Relaxed structures: Ba2YSnO6

The amount of C in Ba2YSnO6 was varied, by putting it in place of one O atom in cells of 40 and 10 atoms. In each cell the atoms and the lattice relaxed.

Ba2YSnO6 (Fm-3m), relaxed in OFR2 (VASP):
{"group": "Fm-3m", "cell": {"a": 8.506}, "sites": [["Ba", "8c", 0.25, 0.25, 0.25], ["O", "24e", 0, 0, 0.2585], ["Sn", "4b", 0, 0, 0.5], ["Y", "4a", 0, 0, 0]]}

Ba2YSnO6 (Fm-3m), relaxed in HISS (our DFT code):
{"group": "Fm-3m", "cell": {"a": 8.49}, "sites": [["Ba", "8c", 0.25, 0.25, 0.25], ["O", "24e", 0, 0, 0.2603], ["Sn", "4b", 0, 0, 0.5], ["Y", "4a", 0, 0, 0]]}

C substituting for O in Ba2YSnO6 (Fm-3m), 4.17% C, relaxed in PBEsol (our DFT code):
40
Lattice="0.0181 8.5421 -0.0192 -0.0637 -0.0192 8.6847 8.4823 0.0183 -0.0645" pbc="T T T"
O 6.255 8.524 0.019
O 4.207 2.084 0.085
Y 4.213 4.29 0.062
Sn 8.396 4.277 0.152
O 1.954 4.256 0.634
Ba 2.113 1.919 2.032
Ba 2.102 6.621 2.03
O 4.099 8.409 2.004
Ba 6.236 1.941 2.054
O 7.89 4.193 2.084
O 4.755 4.479 2.106
Ba 6.318 6.66 2.089
O 0.043 0.031 2.204
O 4.22 2.254 3.904
Sn 4.512 4.3 4.037
O 6.366 0.06 4.129
Y 8.209 4.263 4.137
O 8.406 6.439 4.22
Y 4.18 0.025 4.275
Sn 8.401 0.008 4.255
O 4.304 6.339 4.286
O 1.998 8.505 4.406
O -0.011 2.092 4.47
O 6.258 4.221 4.99
O 1.668 4.279 5.344
C 2.936 4.214 5.456
O 8.329 8.491 6.36
O 4.168 0.132 6.524
Ba 6.27 2.008 6.525
Ba 6.233 6.53 6.502
Ba 2.005 6.756 6.538
Ba 1.88 1.758 6.556
O 3.435 4.086 6.617
O 6.383 4.282 8.131
O 8.419 2.263 8.352
O 4.079 6.456 8.412
O -0.016 6.247 8.512
O 2.047 0.001 8.621
Sn 4.126 -0.011 8.621
Y 8.345 8.525 8.589

C substituting for O in Ba2YSnO6 (Fm-3m), 4.17% C, relaxed in HSE06 (our DFT code):
40
Lattice="0.0041 8.5649 -0.0049 -0.0761 -0.0045 8.7226 8.5114 0.0042 -0.0766" pbc="T T T"
O 4.186 2.071 -0.034
O 6.254 8.56 0.017
Y 4.215 4.286 0.065
Sn 8.411 4.281 0.162
O 1.935 4.278 0.624
O 4.102 8.528 2.012
Ba 2.115 1.924 2.051
Ba 6.26 1.921 2.076
O 4.758 4.336 2.123
O 7.931 4.257 2.088
Ba 2.11 6.637 2.056
Ba 6.281 6.657 2.089
O 0.028 0.007 2.225
O 4.266 2.249 4.047
Sn 4.532 4.288 4.053
Y 8.229 4.278 4.147
O 4.283 6.326 4.147
O 6.391 0.011 4.154
Y 4.189 0.005 4.294
O 8.446 6.46 4.304
Sn 8.427 8.565 4.26
O 8.456 2.102 4.358
O 1.973 8.556 4.432
O 6.269 4.27 4.993
O 1.693 4.283 5.314
C 2.948 4.266 5.466
O 8.345 8.548 6.387
Ba 6.267 2.013 6.548
Ba 6.252 6.546 6.544
O 4.164 0.035 6.559
Ba 1.906 1.776 6.596
O 3.408 4.237 6.638
Ba 1.941 6.776 6.593
O 6.395 4.281 8.181
O -0.069 2.286 8.492
O -0.061 6.263 8.518
O 4.097 6.491 8.59
Sn 4.129 8.561 8.649
Y 8.346 8.557 8.636
O 2.045 -0.002 8.657

C substituting for O in Ba2YSnO6 (Fm-3m), 16.7% C, relaxed in PBEsol (our DFT code):
10
Lattice="0 -4.2642 -4.2642 -4.3924 -4.2642 0 0 4.2642 -4.2642" pbc="T T T"
Ba -2.421 -2.132 -6.396
O -4.27 -4.264 -6.342
O -4.27 -6.342 -4.264
Sn -4.288 -4.264 -4.264
O -2.275 -4.264 -4.264
Y -0.173 -4.264 -4.264
O -4.27 -2.186 -4.264
C -2.09 0 -4.264
O -4.27 -4.264 -2.186
Ba -2.421 -2.132 -2.132

C substituting for O in Ba2YSnO6 (Fm-3m), 16.7% C, relaxed in r2SCAN (our DFT code):
10
Lattice="0 -4.2904 -4.2904 -4.4096 -4.2904 0 0 4.2904 -4.2904" pbc="T T T"
O -4.316 -4.29 -6.37
Ba -2.387 -2.145 -6.436
O -4.316 -6.37 -4.29
Sn -4.295 -4.29 -4.29
O -2.29 -4.29 -4.29
Y -0.168 -4.29 -4.29
O -4.316 -2.211 -4.29
C -2.078 0 -4.29
O -4.316 -4.29 -2.211
Ba -2.387 -2.145 -2.145

C substituting for O in Ba2YSnO6 (Fm-3m), 16.7% C, relaxed in OFR2 (VASP):
10
Lattice="0 -4.2707 -4.2707 -4.392 -4.2707 0 0 4.2707 -4.2707" pbc="T T T"
O -4.278 -4.271 -6.351
Ba -2.405 -2.135 -6.406
O -4.278 -6.351 -4.271
Sn -4.287 -4.271 -4.271
O -2.275 -4.271 -4.271
Y -0.17 -4.271 -4.271
O -4.278 -2.19 -4.271
C -2.089 0 -4.271
O -4.278 -4.271 -2.19
Ba -2.405 -2.135 -2.135

C substituting for O in Ba2YSnO6 (Fm-3m), 16.7% C, relaxed in HSE06 (our DFT code):
10
Lattice="0 -4.2872 -4.2872 -4.4265 -4.2872 0 0 4.2872 -4.2872" pbc="T T T"
O -4.304 -4.287 -6.369
Ba -2.475 -2.144 -6.431
O -4.304 -6.369 -4.287
Sn -4.294 -4.287 -4.287
O -2.291 -4.287 -4.287
Y -0.176 -4.287 -4.287
O -4.304 -2.206 -4.287
C -2.058 0 -4.287
O -4.304 -4.287 -2.206
Ba -2.475 -2.144 -2.144

C substituting for O in Ba2YSnO6 (Fm-3m), 16.7% C, relaxed in HISS (our DFT code):
10
Lattice="0 -4.2613 -4.2613 -4.4263 -4.2613 0 0 4.2613 -4.2613" pbc="T T T"
Ba -2.465 -2.131 -6.392
O -4.313 -4.261 -6.322
O -4.313 -6.322 -4.261
Sn -4.281 -4.261 -4.261
O -2.293 -4.261 -4.261
Y -0.18 -4.261 -4.261
O -4.313 -2.201 -4.261
C -2.048 0 -4.261
O -4.313 -4.261 -2.201
Ba -2.465 -2.131 -2.131
